FeCu2Au (R-3m)

FeCu2Au was modelled from FePd2Au (R-3m) by replacing Pd by Cu.

Method
Structure relaxed by PBEsol in the program VASP. Relaxed separately: the machine-learned potential PET-OMat-S and r2SCAN (VASP).

Computing times, on virtual CPUs of a shared AMD EPYC server
Method | k-points | One run
PBEsol (VASP) | 14×14×14 | not given
r2SCAN (VASP) | 14×14×14 | not given
PET-OMat-S | n/a | under 1 s on 1 CPU
PBEsol+DMFT (w2dynamics) | 14×14×14 | 6.7 min on 8 CPUs
One run is the wall time to compute the 4-atom cell from scratch, at fixed geometry with those k-points, plus any analysis of its bands, orbitals and charges, which differs between methods. DMFT's k-points and times are for primitive cells, which can have fewer atoms, and one run covers its bands and all the iterations of its loop.

The anisotropy is the energy with the spins across an axis, as a mean over such directions, less that with them along it. Here that axis is the crystal's main axis of symmetry. It is the spin-orbit part alone, with no dipolar or shape energy, for a perfectly ordered crystal at 0 K, from the magnetic force theorem on a finer k-mesh than the one listed (in the first method, 27×27×27). In tests on 17 metals, PBEsol gave the measured sign for 16, but came within a factor of two for only 10. Bulk FeCu2Au was computed with parallel spins. At its relaxed geometry under PBEsol, one antiparallel start ends about 155 meV per magnetic atom higher, and no other order was tried. A review of the runs doubts the magnetocrystalline anisotropy (positive for an easy axis) from PBEsol (VASP), as the k-mesh, or the interpolation on it, may be too coarse.

Structure
The crystal is trigonal (R-3m). Its primitive cell in extended XYZ format, in Å:
4
Lattice="-2.6676 0 0 1.3338 -2.3102 0 1.3338 0.7701 8.5359" pbc="T T T"
Fe 0 0 0
Cu 0 0 6.536
Cu 0 -1.54 2
Au 1.334 -0.77 4.268

Properties
Formation energy (eV/atom): PBEsol gives 0.170, PET-OMat-S gives 0.149, r2SCAN gives 0.155
Spin moment per atom (μB): PBEsol gives 0.67, r2SCAN gives 0.76
Volume per atom (Å³): PBEsol gives 13.15, PET-OMat-S gives 13.78, r2SCAN gives 13.60
Magnetocrystalline anisotropy (positive for an easy axis), in meV/atom: PBEsol gives 0.055

It has no band gap in PBEsol. With levels on about a quarter more k-points along each axis than its usual fine mesh, PBEsol gives a magnetocrystalline anisotropy (positive for an easy axis) of 0.083 meV/atom. Dynamical mean-field theory (PBEsol+DMFT in w2dynamics; U = 6.6 eV and J = 0.82 eV on Fe d) describes the paramagnet at 600 K. Such results depend on U and J. The paramagnet is a metal whose carriers scatter strongly off the large moments of Fe, so no mass enhancement is given. It has unscreened d moments of up to 2.4 μB.

Stability
At 0 K, PET-OMat-S finds no imaginary vibration in a supercell of 64 atoms. In PBEsol it is unstable against its elements.